Relaxed structures: Ru3IrO8

In Ru3IrO8, a fraction x of the Ru atoms was replaced by Mo. Every composition used one cell of 12 atoms with 3 of these sites, and the atoms and the lattice relaxed.

Ru3IrO8 (P2/m), relaxed in r2SCAN (VASP):
{"group": "P2/m", "cell": {"a": 4.486, "b": 3.133, "c": 8.975, "beta": 90.03}, "sites": [["Ir", "1e", 0.5, 0.5, 0], ["O", "2m", 0.3052, 0, 0.4032], ["O", "2m", 0.3055, 0, 0.9021], ["O", "2n", 0.1924, 0.5, 0.155], ["O", "2n", 0.1931, 0.5, 0.6522], ["Ru", "1h", 0.5, 0.5, 0.5], ["Ru", "2m", 0.0026, 0, 0.2523]]}

Ru3IrO8 (P2/m), relaxed in PBEsol (VASP):
{"group": "P2/m", "cell": {"a": 4.467, "b": 3.117, "c": 8.935, "beta": 90.0}, "sites": [["Ir", "1e", 0.5, 0.5, 0], ["O", "2m", 0.3057, 0, 0.9023], ["O", "2m", 0.3061, 0, 0.4036], ["O", "2n", 0.192, 0.5, 0.1552], ["O", "2n", 0.1924, 0.5, 0.6526], ["Ru", "1h", 0.5, 0.5, 0.5], ["Ru", "2m", 0.0028, 0, 0.2524]]}

Mo2RuIrO8 (P2/m), relaxed in PBEsol (VASP):
{"group": "P2/m", "cell": {"a": 4.723, "b": 2.896, "c": 9.451, "beta": 90.67}, "sites": [["Ir", "1e", 0.5, 0.5, 0], ["Mo", "2m", 0.0005, 0, 0.2512], ["O", "2m", 0.2868, 0, 0.3951], ["O", "2m", 0.2938, 0, 0.8956], ["O", "2n", 0.2027, 0.5, 0.1466], ["O", "2n", 0.2085, 0.5, 0.6482], ["Ru", "1h", 0.5, 0.5, 0.5]]}

Mo3IrO8 (P2/m), spin-polarized, relaxed in PBEsol (VASP):
{"group": "P2/m", "cell": {"a": 4.584, "b": 3.148, "c": 9.201, "beta": 90.38}, "sites": [["Ir", "1e", 0.5, 0.5, 0], ["Mo", "1h", 0.5, 0.5, 0.5], ["Mo", "2m", 0.0023, 0, 0.7557], ["O", "2m", 0.3005, 0, 0.4019], ["O", "2m", 0.3062, 0, 0.9023], ["O", "2n", 0.1913, 0.5, 0.1529], ["O", "2n", 0.1975, 0.5, 0.6536]]}
